Computed properties of Li3Mg2 (C2/m)

The starting structure is that of Li (Im-3m), with 2/5 of the Li replaced by Mg in one ordered arrangement.

Method
VASP relaxed the cell in PBE, with PBE PAW potentials (Li_sv, Mg), a 520 eV cutoff, Gaussian smearing of 0.1 eV. A copy was also relaxed with the machine-learned potential MACE-MPA-0.

Computing times, on virtual CPUs of a shared server
Method | k-points | One run
PBE (VASP) | 8×8×12 | 2.9 min on 1 CPU
MACE-MPA-0 | n/a | under 1 s on 1 CPU
One run is the wall time to compute the 5-atom cell from scratch, at fixed geometry with those k-points, plus any analysis of its bands, orbitals and charges, which differs between methods.

The density of states is a broadened average over interpolated bands, and can be 20% or more from the value at the Fermi level itself.

Structure
{"space_group": "C2/m (No. 12)", "abc_angstrom": [14.349, 4.803, 3.027], "angles": [90, 97.05, 90], "sites": [["Li", "2a", 0, 0, 0], ["Li", "4i", 0.5986, 0, 0.3353], ["Mg", "4i", 0.1959, 0, 0.7583]]}

Stability
At 0 K, PBE finds no imaginary vibration at the zone centre.

Properties
Property | Method and value
Formation energy (eV/atom) | PBE gives −0.038, MACE-MPA-0 gives −0.035
Volume per atom (Å³) | PBE gives 20.71, MACE-MPA-0 gives 20.79
Bulk modulus (GPa) | PBE gives 23, MACE-MPA-0 gives 24
Density of states at E_F (states/eV per atom) | PBE gives 0.44
Shear modulus (GPa) | PBE gives 12, MACE-MPA-0 gives 13
Highest phonon at Γ (cm⁻¹) | PBE gives 330, MACE-MPA-0 gives 319

It has no band gap in PBE. The force field MEAM has no result, as its relaxation didn't settle in 90 steps.